Relaxed structures: Cs3O4F

Hydrostatic pressure was applied to Cs3O4F. The atoms and the lattice relaxed at each pressure.

Cs3O4F (I4/mmm), at 2 GPa, relaxed in r2SCAN (VASP):
{"group": "I4/mmm", "cell": {"a": 4.223, "c": 20.131}, "sites": [["Cs", "2a", 0, 0, 0], ["Cs", "4e", 0, 0, 0.346], ["F", "2b", 0, 0, 0.5], ["O", "4e", 0, 0, 0.1418], ["O", "4e", 0, 0, 0.2082]]}

Cs3O4F (I4/mmm), at 2 GPa, relaxed in PBEsol (VASP):
{"group": "I4/mmm", "cell": {"a": 4.179, "c": 19.847}, "sites": [["Cs", "2a", 0, 0, 0], ["Cs", "4e", 0, 0, 0.3463], ["F", "2b", 0, 0, 0.5], ["O", "4e", 0, 0, 0.1422], ["O", "4e", 0, 0, 0.2095]]}

Cs3O4F (I4/mmm), at 4 GPa, relaxed in r2SCAN (VASP):
{"group": "I4/mmm", "cell": {"a": 4.145, "c": 19.764}, "sites": [["Cs", "2a", 0, 0, 0], ["Cs", "4e", 0, 0, 0.3478], ["F", "2b", 0, 0, 0.5], ["O", "4e", 0, 0, 0.1426], ["O", "4e", 0, 0, 0.2101]]}

Cs3O4F (I4/mmm), at 4 GPa, relaxed in PBEsol (VASP):
{"group": "I4/mmm", "cell": {"a": 4.101, "c": 19.491}, "sites": [["Cs", "2a", 0, 0, 0], ["Cs", "4e", 0, 0, 0.3482], ["F", "2b", 0, 0, 0.5], ["O", "4e", 0, 0, 0.1431], ["O", "4e", 0, 0, 0.2114]]}

Cs3O4F (I4/mmm), at 8 GPa, relaxed in r2SCAN (VASP):
{"group": "I4/mmm", "cell": {"a": 4.031, "c": 19.275}, "sites": [["Cs", "2a", 0, 0, 0], ["Cs", "4e", 0, 0, 0.35], ["F", "2b", 0, 0, 0.5], ["O", "4e", 0, 0, 0.1437], ["O", "4e", 0, 0, 0.2128]]}

Cs3O4F (I4/mmm), at 8 GPa, relaxed in PBEsol (VASP):
{"group": "I4/mmm", "cell": {"a": 3.988, "c": 19.028}, "sites": [["Cs", "2a", 0, 0, 0], ["Cs", "4e", 0, 0, 0.3504], ["F", "2b", 0, 0, 0.5], ["O", "4e", 0, 0, 0.1441], ["O", "4e", 0, 0, 0.214]]}
